Relaxed structures: PdSe2

Films of PdSe2 with (010) faces were cut to different thicknesses. Each has the bulk's composition, and bare surfaces. The in-plane lattice was held at the bulk's, and all atoms relaxed.

The (010) surface of PdSe2 (Pa-3), 6.0 Å film, relaxed in PBEsol:
12
Lattice="6.1616 0 0 0 6.1493 0 0 0 17.3864" pbc="T T F"
Se 2.309 0.767 6.367
Se 0.772 3.842 6.367
Pd 3.046 3.052 7.107
Pd 0.034 6.126 7.107
Se 5.443 2.33 7.564
Se 3.799 5.405 7.564
Se 2.362 2.33 9.822
Se 0.718 5.405 9.822
Pd 6.127 3.052 10.279
Pd 3.115 6.126 10.279
Se 5.389 0.767 11.02
Se 3.853 3.842 11.02

The (010) surface of PdSe2 (Pa-3), 9.0 Å film, relaxed in PBEsol:
18
Lattice="6.1616 0 0 0 6.1493 0 0 0 20.3842" pbc="T T F"
Se 2.332 0.863 6.33
Se 0.749 3.937 6.33
Pd 0.047 0.089 7.081
Pd 3.034 3.164 7.081
Se 5.456 2.46 7.598
Se 3.787 5.535 7.598
Se 2.361 2.367 9.543
Se 0.719 5.442 9.543
Pd 3.081 0 10.192
Pd 0 3.075 10.192
Se 5.442 0.707 10.841
Se 3.8 3.782 10.841
Se 2.375 0.615 12.786
Se 0.706 3.689 12.786
Pd 3.128 2.985 13.303
Pd 6.115 6.06 13.303
Se 5.413 2.212 14.054
Se 3.829 5.287 14.054

The (010) surface of PdSe2 (Pa-3), 12.0 Å film, relaxed in PBEsol:
24
Lattice="6.1616 0 0 0 6.1493 0 0 0 23.382" pbc="T T F"
Se 2.322 0.832 6.285
Se 0.759 3.907 6.285
Pd 0.053 0.048 7.082
Pd 3.028 3.123 7.082
Se 5.464 2.416 7.545
Se 3.778 5.491 7.545
Se 2.398 2.306 9.494
Se 0.683 5.381 9.494
Pd 0 2.989 10.097
Pd 3.081 6.064 10.097
Se 5.445 0.632 10.855
Se 3.798 3.707 10.855
Se 2.364 0.632 12.527
Se 0.717 3.707 12.527
Pd 3.08 2.989 13.285
Pd 0 6.064 13.285
Se 5.479 2.306 13.888
Se 3.763 5.381 13.888
Se 2.383 2.416 15.837
Se 0.697 5.491 15.837
Pd 3.134 0.048 16.3
Pd 6.108 3.123 16.3
Se 5.403 0.832 17.097
Se 3.839 3.907 17.097

The (010) surface of PdSe2 (Pa-3), 15.0 Å film, relaxed in PBEsol:
30
Lattice="6.1616 0 0 0 6.1493 0 0 0 26.3798" pbc="T T F"
Se 2.322 0.922 6.201
Se 0.759 3.997 6.201
Pd 0.045 0.135 6.999
Pd 3.036 3.21 6.999
Se 5.468 2.5 7.477
Se 3.774 5.575 7.477
Se 2.389 2.393 9.418
Se 0.692 5.468 9.418
Pd 3.076 0.009 10.054
Pd 0.004 3.084 10.054
Se 5.443 0.725 10.76
Se 3.799 3.799 10.76
Se 2.389 0.696 12.474
Se 0.692 3.771 12.474
Pd 0 0 13.19
Pd 3.081 3.075 13.19
Se 5.469 2.378 13.906
Se 3.773 5.453 13.906
Se 2.362 2.35 15.62
Se 0.719 5.425 15.62
Pd 6.157 3.065 16.326
Pd 3.085 6.14 16.326
Se 5.47 0.682 16.962
Se 3.772 3.756 16.962
Se 2.388 0.574 18.903
Se 0.693 3.649 18.903
Pd 3.126 2.94 19.38
Pd 6.117 6.014 19.38
Se 5.403 2.152 20.179
Se 3.84 5.227 20.179
